Relaxed structures: CO2

Hydrostatic pressure was applied to CO2. The atoms and the lattice relaxed at each pressure.

CO2 (Pa-3), relaxed in HSE06+D3 (VASP):
{"group": "Pa-3", "cell": {"a": 5.663}, "sites": [["C", "4a", 0, 0, 0], ["O", "8c", 0.1185, 0.1185, 0.1185]]}

CO2 (Pa-3), relaxed in r2SCAN+D4 (VASP):
{"group": "Pa-3", "cell": {"a": 5.432}, "sites": [["C", "4a", 0, 0, 0], ["O", "8c", 0.1239, 0.1239, 0.1239]]}

CO2 (Pa-3), at 1 GPa, relaxed in HSE06+D3 (VASP):
{"group": "Pa-3", "cell": {"a": 5.499}, "sites": [["C", "4a", 0, 0, 0], ["O", "8c", 0.1219, 0.1219, 0.1219]]}

CO2 (Pa-3), at 1 GPa, relaxed in rVV10 (our DFT code):
{"group": "Pa-3", "cell": {"a": 5.381}, "sites": [["C", "4a", 0, 0, 0], ["O", "8c", 0.1256, 0.1256, 0.1256]]}

CO2 (Pa-3), at 1 GPa, relaxed in r2SCAN+D3(BJ) (our DFT code):
{"group": "Pa-3", "cell": {"a": 5.366}, "sites": [["C", "4a", 0, 0, 0], ["O", "8c", 0.1247, 0.1247, 0.1247]]}

CO2 (Pa-3), at 1 GPa, relaxed in r2SCAN+D4 (VASP):
{"group": "Pa-3", "cell": {"a": 5.325}, "sites": [["C", "4a", 0, 0, 0], ["O", "8c", 0.1264, 0.1264, 0.1264]]}

CO2 (Pa-3), at 1 GPa, relaxed in LDA (CP2K):
{"group": "Pa-3", "cell": {"a": 5.208}, "sites": [["C", "4a", 0, 0, 0], ["O", "8c", 0.1292, 0.1292, 0.1292]]}

CO2 (Pa-3), at 2 GPa, relaxed in HSE06+D3 (VASP):
{"group": "Pa-3", "cell": {"a": 5.377}, "sites": [["C", "4a", 0, 0, 0], ["O", "8c", 0.1246, 0.1246, 0.1246]]}

CO2 (Pa-3), at 2 GPa, relaxed in rVV10 (our DFT code):
{"group": "Pa-3", "cell": {"a": 5.297}, "sites": [["C", "4a", 0, 0, 0], ["O", "8c", 0.1275, 0.1275, 0.1275]]}

CO2 (Pa-3), at 2 GPa, relaxed in r2SCAN+D3(BJ) (our DFT code):
{"group": "Pa-3", "cell": {"a": 5.28}, "sites": [["C", "4a", 0, 0, 0], ["O", "8c", 0.1267, 0.1267, 0.1267]]}

CO2 (Pa-3), at 2 GPa, relaxed in r2SCAN+D4 (VASP):
{"group": "Pa-3", "cell": {"a": 5.247}, "sites": [["C", "4a", 0, 0, 0], ["O", "8c", 0.1282, 0.1282, 0.1282]]}

CO2 (Pa-3), at 2 GPa, relaxed in LDA (CP2K):
{"group": "Pa-3", "cell": {"a": 5.143}, "sites": [["C", "4a", 0, 0, 0], ["O", "8c", 0.1308, 0.1308, 0.1308]]}

CO2 (Pa-3), at 4 GPa, relaxed in HSE06+D3 (VASP):
{"group": "Pa-3", "cell": {"a": 5.229}, "sites": [["C", "4a", 0, 0, 0], ["O", "8c", 0.128, 0.128, 0.128]]}

CO2 (Pa-3), at 4 GPa, relaxed in rVV10 (our DFT code):
{"group": "Pa-3", "cell": {"a": 5.181}, "sites": [["C", "4a", 0, 0, 0], ["O", "8c", 0.1303, 0.1303, 0.1303]]}

CO2 (Pa-3), at 4 GPa, relaxed in r2SCAN+D3(BJ) (our DFT code):
{"group": "Pa-3", "cell": {"a": 5.16}, "sites": [["C", "4a", 0, 0, 0], ["O", "8c", 0.1295, 0.1295, 0.1295]]}

CO2 (Pa-3), at 4 GPa, relaxed in r2SCAN+D4 (VASP):
{"group": "Pa-3", "cell": {"a": 5.139}, "sites": [["C", "4a", 0, 0, 0], ["O", "8c", 0.1307, 0.1307, 0.1307]]}

CO2 (Pa-3), at 4 GPa, relaxed in LDA (CP2K):
{"group": "Pa-3", "cell": {"a": 5.047}, "sites": [["C", "4a", 0, 0, 0], ["O", "8c", 0.1331, 0.1331, 0.1331]]}
